Relaxed structures: Ge3Si3N8

In Ge3Si3N8, one Ge atom in 6 was replaced by Al or Sb. All runs used one cell of 28 atoms, in which the atoms and the lattice relaxed.

Ge3Si3N8 (P31c), relaxed in r2SCAN (VASP):
{"group": "P31c", "cell": {"a": 7.957, "c": 5.785}, "sites": [["Ge", "6c", 0.0793, 0.5099, 0.6966], ["N", "2a", 0, 0, 0.4905], ["N", "2b", "1/3", "2/3", 0.6127], ["N", "6c", 0.0028, 0.6942, 0.7375], ["N", "6c", 0.0572, 0.3881, 0.9736], ["Si", "6c", 0.0806, 0.833, 0.99]]}

Ge3Si3N8 (P31c), relaxed in PBEsol (VASP):
{"group": "P31c", "cell": {"a": 7.97, "c": 5.795}, "sites": [["Ge", "6c", 0.0798, 0.5095, 0.6965], ["N", "2a", 0, 0, 0.4908], ["N", "2b", "1/3", "2/3", 0.6121], ["N", "6c", 0.0036, 0.6939, 0.7374], ["N", "6c", 0.0568, 0.3879, 0.9736], ["Si", "6c", 0.0805, 0.8327, 0.9902]]}

Al substituting for Ge in Ge3Si3N8 (P31c), 1 in 6, spin-polarized, relaxed in r2SCAN (VASP):
28
Lattice="-0.0144 0.002 -5.7652 4.003 -6.9184 0.0123 -3.9792 -6.9046 -0.0074" pbc="T T T"
N -0.005 -9.218 -5.068
Ge 1.403 -10.29 -4.628
Al -1.668 -9.911 -4.633
Ge 0.234 -7.461 -4.634
N -1.183 -11.705 -4.395
N 2.753 -9.022 -4.389
N -1.538 -6.917 -4.395
Si -0.335 -12.104 -2.955
N 1.112 -11.148 -3.032
N -2.198 -9.191 -3.028
N 1.125 -7.302 -3.035
Si 2.674 -8.072 -2.934
Si -2.319 -7.494 -2.935
N -3.98 -6.912 -2.932
N 0.015 -4.595 -2.242
Ge 0.251 -6.341 -1.753
Ge -1.626 -3.934 -1.763
Ge 1.415 -3.503 -1.735
N 2.763 -9.045 -1.504
N -1.523 -6.868 -1.518
N 2.748 -4.811 -1.51
N 1.132 -6.517 -0.153
N -2.21 -4.615 -0.16
Si -2.318 -6.341 -0.057
N 1.082 -2.687 -0.145
Si -0.326 -1.735 -0.07
N 0.003 -0.006 -0.063
Si 2.687 -5.754 -0.036

Al substituting for Ge in Ge3Si3N8 (P31c), 1 in 6, spin-polarized, relaxed in PBEsol (VASP):
28
Lattice="-0.0154 0.0019 -5.7742 4.0115 -6.9332 0.0129 -3.9863 -6.9187 -0.0083" pbc="T T T"
N -0.001 -9.236 -5.095
Ge 1.394 -10.31 -4.638
Al -1.661 -9.919 -4.64
Ge 0.239 -7.489 -4.644
N -1.179 -11.722 -4.403
N 2.751 -9.043 -4.395
N -1.536 -6.942 -4.402
Si -0.333 -12.129 -2.957
N 1.118 -11.172 -3.037
N -2.204 -9.213 -3.028
N 1.127 -7.313 -3.041
Si 2.678 -8.089 -2.936
Si -2.323 -7.511 -2.936
N -3.987 -6.926 -2.933
N 0.014 -4.604 -2.246
Ge 0.257 -6.351 -1.756
Ge -1.63 -3.947 -1.767
Ge 1.412 -3.51 -1.736
N 2.77 -9.072 -1.506
N -1.521 -6.873 -1.521
N 2.744 -4.821 -1.513
N 1.133 -6.531 -0.152
N -2.215 -4.623 -0.159
Si -2.32 -6.354 -0.054
N 1.085 -2.693 -0.144
Si -0.33 -1.739 -0.069
N 0.003 -0.006 -0.062
Si 2.691 -5.766 -0.035

Sb substituting for Ge in Ge3Si3N8 (P31c), 1 in 6, spin-polarized, relaxed in r2SCAN (VASP):
28
Lattice="-0.0652 0.0161 -5.8635 4.0987 -7.087 0.064 -3.8481 -6.9419 -0.0264" pbc="T T T"
N 0.088 -9.395 -5.117
Ge 1.499 -10.493 -4.653
Sb -1.752 -10.153 -4.693
Ge 0.297 -7.609 -4.693
N 2.827 -9.174 -4.461
N -1.468 -7.013 -4.485
N -0.851 -12.031 -4.416
N 1.202 -7.412 -3.08
N 1.321 -11.363 -3.031
N -2.008 -9.209 -2.967
Si 2.74 -8.236 -2.971
Si -2.216 -7.493 -2.962
Si -0.096 -12.346 -2.914
N -0.024 -0.029 -2.941
N 0.111 -4.648 -2.206
Ge 0.368 -6.428 -1.765
Ge -1.558 -3.968 -1.776
Ge 1.488 -3.563 -1.714
N 2.816 -9.222 -1.531
N -1.417 -6.881 -1.547
N 2.822 -4.906 -1.467
N 1.108 -2.437 -0.336
Si -0.404 -1.656 -0.157
N 1.23 -6.66 -0.139
Si -2.198 -6.395 -0.056
N -2.098 -4.652 -0.146
N 4.086 -7.066 -0.039
Si 2.798 -5.927 -0.012

Sb substituting for Ge in Ge3Si3N8 (P31c), 1 in 6, spin-polarized, relaxed in PBEsol (VASP):
28
Lattice="-0.0713 0.0162 -5.8734 4.104 -7.0975 0.0684 -3.856 -6.9539 -0.0303" pbc="T T T"
N 0.093 -9.406 -5.134
Ge 1.491 -10.515 -4.657
Sb -1.754 -10.16 -4.714
Ge 0.296 -7.624 -4.698
N 2.82 -9.194 -4.464
N -1.473 -7.034 -4.494
N -0.859 -12.044 -4.419
N 1.2 -7.419 -3.085
N 1.321 -11.387 -3.035
N -2.008 -9.227 -2.969
Si 2.737 -8.253 -2.973
Si -2.222 -7.507 -2.964
Si -0.104 -12.367 -2.912
N -0.029 -0.033 -2.939
N 0.11 -4.655 -2.221
Ge 0.372 -6.432 -1.767
Ge -1.564 -3.985 -1.781
Ge 1.482 -3.568 -1.717
N -1.417 -6.883 -1.551
N 2.811 -9.246 -1.531
N 2.815 -4.91 -1.464
N 1.11 -2.427 -0.345
Si -0.413 -1.659 -0.16
N 1.226 -6.667 -0.137
Si -2.203 -6.409 -0.054
N -2.103 -4.662 -0.147
N 4.088 -7.074 -0.031
Si 2.797 -5.93 -0.006
